Relaxed structures: CaGaGeH

In CaGaGeH, a fraction x of the Ge atoms was replaced by Sn. Every composition used one cell of 12 atoms with 3 of these sites, and the atoms and the lattice relaxed.

CaGaGeH (P3m1), relaxed in PBE (ABINIT):
{"group": "P3m1", "cell": {"a": 4.155, "c": 4.792}, "sites": [["Ca", "1b", "1/3", "2/3", 0.0003], ["Ga", "1a", 0, 0, 0.4354], ["Ge", "1c", "2/3", "1/3", 0.5755], ["H", "1a", 0, 0, 0.0701]]}

Ca3Ga3SnGe2H3 (R3), relaxed in PBE (ABINIT):
{"group": "R3", "cell": {"a": 7.336, "c": 14.564}, "sites": [["Ca", "9b", 0.013, 0.6743, 0.6688], ["Ga", "9b", 0.0021, 0.3517, 0.1428], ["Ge", "3a", 0, 0, 0.5286], ["Ge", "3a", 0, 0, 0.8588], ["H", "9b", 0.0016, 0.3483, 0.0231], ["Sn", "3a", 0, 0, 0.1898]]}

Ca3Ga3SnGe2H3 (R3), relaxed in LDA (CP2K):
{"group": "R3", "cell": {"a": 7.156, "c": 13.946}, "sites": [["Ca", "9b", 0.0118, 0.6736, 0.3372], ["Ga", "9b", 0.0019, 0.3504, 0.8092], ["Ge", "3a", 0, 0, 0.1958], ["Ge", "3a", 0, 0, 0.5262], ["H", "9b", 0.0021, 0.346, 0.6873], ["Sn", "3a", 0, 0, 0.8582]]}
